KLaRu2O6 (I-42m)

The starting structure is that of SrRuO3 (I4/mcm), with Sr replaced by equal parts of K and La in one ordered arrangement.

Structure relaxed by r2SCAN in the program VASP. Relaxed separately: PBEsol (VASP) and the machine-learned potential MACE-MPA-0.

Computing times, on virtual CPUs of a shared Intel Xeon server
Method | k-points | One run
r2SCAN (VASP) | 9×9×9 | not given
r2SCAN (GPAW) | 9×9×9 | 10 min on 8 CPUs
PBEsol (VASP) | 9×9×9 | not given
LAK (VASP) | 9×9×9 | not given
HSE06 (VASP) | 5×5×5 | not given
MACE-MPA-0 | n/a | under 1 s on 1 CPU
One run is the wall time to compute the 10-atom cell from scratch, at fixed geometry with those k-points, plus any analysis of its bands, orbitals and charges, which differs between methods.

r2SCAN tends to overstate a metal's moments. The density of states is a broadened average over interpolated bands, and can be 20% or more from the value at the Fermi level itself. Bulk KLaRu2O6 was computed with parallel spins. At its relaxed geometry under PBEsol, one antiparallel start ends about 35 meV per magnetic atom higher, and no other order was tried. That test may not hold for r2SCAN, which finds much larger moments.

Method | Formation energy (eV/atom) | Spin moment per atom (μB) | Volume per atom (Å³) | Density of states at E_F (states/eV per atom)
r2SCAN | −1.961 | 0.40 | 12.14 | 0.27
PBEsol | n/a | 0.30 | n/a | 0.63
MACE-MPA-0 | −1.821 | n/a | 12.48 | n/a

It has no band gap in r2SCAN, and the states at the Fermi level are mainly Ru d.

At 0 K, MACE-MPA-0 finds it unstable, with imaginary vibration at the zone centre (down to 76i cm⁻¹).

The crystal is tetragonal (I-42m). Its primitive cell in extended XYZ format, in Å:
10
Lattice="2.7577 -2.7577 3.9895 -2.7577 2.7577 3.9895 -2.7577 -2.7577 -3.9895" pbc="T T T"
O -1.633 -1.633 -2.106
O -1.125 1.125 6.095
O 1.125 -1.125 6.095
O -1.125 -1.125 1.883
O -2.758 0 0
O 0 -2.758 0
K 0 0 3.989
Ru 0 -2.758 1.995
Ru -2.758 0 1.995
La 0 0 0